Relaxed structures: SnGe3

In SnGe3, one Ge atom in 21 (next to 1 Ge and 3 Sn) was replaced by P or Bi. All runs used one cell of 28 atoms, in which the atoms and the lattice relaxed.

P substituting for Ge (next to 1 Ge and 3 Sn) in SnGe3 (R3m), 1 in 21, relaxed in PBEsol (GPAW):
{"group": "R3", "cell": {"a": 11.027, "c": 20.542}, "sites": [["Ge", "3a", 0, 0, 0.2718], ["Ge", "3a", 0, 0, 0.6447], ["Ge", "9b", 0.0464, 0.811, 0.9392], ["Ge", "9b", 0.0464, 0.809, 0.3082], ["Ge", "9b", 0.0519, 0.8126, 0.4282], ["Ge", "9b", 0.1414, 0.427, 0.763], ["Ge", "9b", 0.142, 0.4284, 0.6432], ["Ge", "9b", 0.1426, 0.4278, 0.2734], ["P", "3a", 0, 0, 0.7628], ["Sn", "3a", 0, 0, 0.1434], ["Sn", "9b", 0.0459, 0.8108, 0.8097], ["Sn", "9b", 0.1466, 0.4284, 0.1442]]}

Bi substituting for Ge (next to 1 Ge and 3 Sn) in SnGe3 (R3m), 1 in 21, relaxed in PBEsol (GPAW):
{"group": "R3", "cell": {"a": 11.15, "c": 20.719}, "sites": [["Bi", "3a", 0, 0, 0.2366], ["Ge", "3a", 0, 0, 0.3682], ["Ge", "3a", 0, 0, 0.7276], ["Ge", "9b", 0.043, 0.2342, 0.9051], ["Ge", "9b", 0.0491, 0.2391, 0.0245], ["Ge", "9b", 0.0496, 0.2421, 0.3955], ["Ge", "9b", 0.1427, 0.7159, 0.7254], ["Ge", "9b", 0.1435, 0.7136, 0.3564], ["Ge", "9b", 0.1444, 0.7114, 0.237], ["Sn", "3a", 0, 0, 0.8567], ["Sn", "9b", 0.0451, 0.238, 0.5236], ["Sn", "9b", 0.1264, 0.72, 0.8528]]}
